Relaxed structures: LiZnP

The outermost plane of Li on both faces of a (110) film of LiZnP was replaced by Cu, Ag or Hg. The film has 12 atoms in its cell. They relaxed, at the in-plane lattice that an earlier step gave it.

A (110) film of LiZnP, about 8 Å thick, relaxed in PBEsol (VASP):
12
Lattice="5.6843 0 0 0 4.0194 0 0 0 19.018" pbc="T T F"
Li 1.392 0 6.267
P 2.885 2.01 6.463
Zn 3.976 0 6.931
Zn 1.514 2.01 8.447
P 0.093 0 8.461
Li 4.351 2.01 8.563
Li 1.509 0 10.455
Zn 4.356 0 10.571
P 2.935 2.01 10.557
Zn 1.134 2.01 12.087
P 0.043 0 12.555
Li 4.234 2.01 12.751

A (110) film of LiZnP, about 8 Å thick, with Cu for the outermost Li, relaxed in PBEsol (VASP):
12
Lattice="5.6843 0 0 0 4.0194 0 0 0 19.5342" pbc="T T F"
P 2.79 2.01 6.615
Zn 4.072 0 7.034
Cu 1.644 0 7.12
P 0.007 0 8.735
Zn 1.454 2.01 8.7
Li 4.243 2.01 8.754
Li 1.401 0 10.78
Zn 4.297 0 10.834
P 2.849 2.01 10.799
Cu 4.486 2.01 12.415
Zn 1.23 2.01 12.501
P 5.632 0 12.919

A (110) film of LiZnP, about 8 Å thick, with Ag for the outermost Li, relaxed in PBEsol (VASP):
12
Lattice="5.6843 0 0 0 4.0194 0 0 0 19.5342" pbc="T T F"
Ag 1.327 0 6.56
P 2.929 2.01 6.661
Zn 4.102 0 7.01
Zn 1.49 2.01 8.665
P 0.058 0 8.752
Li 4.305 2.01 8.782
Li 1.463 0 10.752
P 2.9 2.01 10.782
Zn 4.332 0 10.869
Zn 1.26 2.01 12.525
P 0.087 0 12.873
Ag 4.169 2.01 12.974

A (110) film of LiZnP, about 8 Å thick, with Hg for the outermost Li, relaxed in PBEsol (VASP):
12
Lattice="5.6843 0 0 0 4.0194 0 0 0 19.5342" pbc="T T F"
Hg 1.038 0 5.851
P 2.932 2.01 6.717
Zn 4.177 0 6.895
Zn 1.557 2.01 8.702
P 0.108 0 8.768
Li 4.398 2.01 8.782
Li 1.555 0 10.752
Zn 4.4 0 10.832
P 2.95 2.01 10.766
Zn 1.335 2.01 12.64
P 0.09 0 12.817
Hg 3.881 2.01 13.683
